Crystal record: PtAgSnSb (Pmn21)

This crystal was modelled from CoAgAlSb (Pmn21; itself made from NiSi by substitution) by replacing Al by Ga, then replacing Ga by Sn, then replacing Co by Pt.

How was it computed?
PBE: plane-wave DFT, gave the structure

Computing times, on virtual CPUs of a shared Intel Xeon (Granite Rapids) server
Method | k-points | One run
PBE | 11×4×7 | 1.9 min on 2 CPUs
r2SCAN | 11×4×7 | 2.6 min on 1 CPU
One run is the wall time to compute the 8-atom cell from scratch, at fixed geometry with those k-points, plus any analysis of its bands, orbitals and charges, which differs between methods.

The density of states is a broadened average over interpolated bands, and can be 20% or more from the value at the Fermi level itself.

What does the calculation predict?
Formation energy (eV/atom): PBE gives −0.156
Volume per atom (Å³): PBE gives 21.69
Density of states at E_F (states/eV per atom): PBE gives 0.48

It has no band gap in PBE. The machine-learned potential SevenNet-l3i5 has no result, as it relaxes the parent to another structure.

Where are the atoms?
The crystal is orthorhombic (Pmn21). Its primitive cell in fractional coordinates:
a, b, c = 3.537, 8.73, 5.618 Å; α, β, γ = 90°, 90°, 90°
Sn 0.5 0.6193 0.6503
Sn 0 0.3807 0.1503
Pt 0.5 0.1544 0.3458
Pt 0 0.8456 0.8458
Ag 0 0.3382 0.6509
Ag 0.5 0.6618 0.1509
Sb 0 0.9176 0.353
Sb 0.5 0.0824 0.853